Tetragonal Ti5CN4 from first principles

This crystal was built from Zr5CN4 (I4/mmm; itself made from ZrN by substitution) by replacing Zr by Ti.

The geometry is from PBE (VASP, 520 eV cutoff) under symmetry constraints. Values from the machine-learned potential SevenNet-l3i5 follow a separate relaxation.

Computing times, on virtual CPUs of a shared server
Method | k-points | One run
PBE (VASP) | 9×9×9 | 7.3 min on 1 CPU
r2SCAN (VASP) | 9×9×9 | 8.3 min on 2 CPUs
SevenNet-l3i5 | n/a | 1 s on 1 CPU
One run is the wall time to compute the 10-atom cell from scratch, at fixed geometry with those k-points, plus any analysis of its bands, orbitals and charges, which differs between methods.

The formation energy's elemental references include diamond-cubic C. The density of states is a broadened average over interpolated bands, and can be 20% or more from the value at the Fermi level itself.

The crystal is tetragonal, I4/mmm (No. 139), with a = 3.016 Å, c = 21.339 Å. Its sites are C 2b (0, 0, 1/2); N 4e (0, 0, 0.2997), 4e (0, 0, 0.1007); Ti 4e (0, 0, 0.4004), 2a (0, 0, 0), 4e (0, 0, 0.2004).

At 0 K, SevenNet-l3i5 finds no imaginary vibration in a supercell of 40 atoms.

Formation energy (eV/atom): PBE gives −1.582, SevenNet-l3i5 gives −1.619
Volume per atom (Å³): PBE gives 9.70, SevenNet-l3i5 gives 9.74
Bulk modulus (GPa): SevenNet-l3i5 gives 275
Density of states at E_F (states/eV per atom): PBE gives 0.39

It has no band gap in PBE, and the states at the Fermi level are mainly Ti d.

A sample of this composition has been made, with a cell that fits Fm-3m (Kickinger, 2018).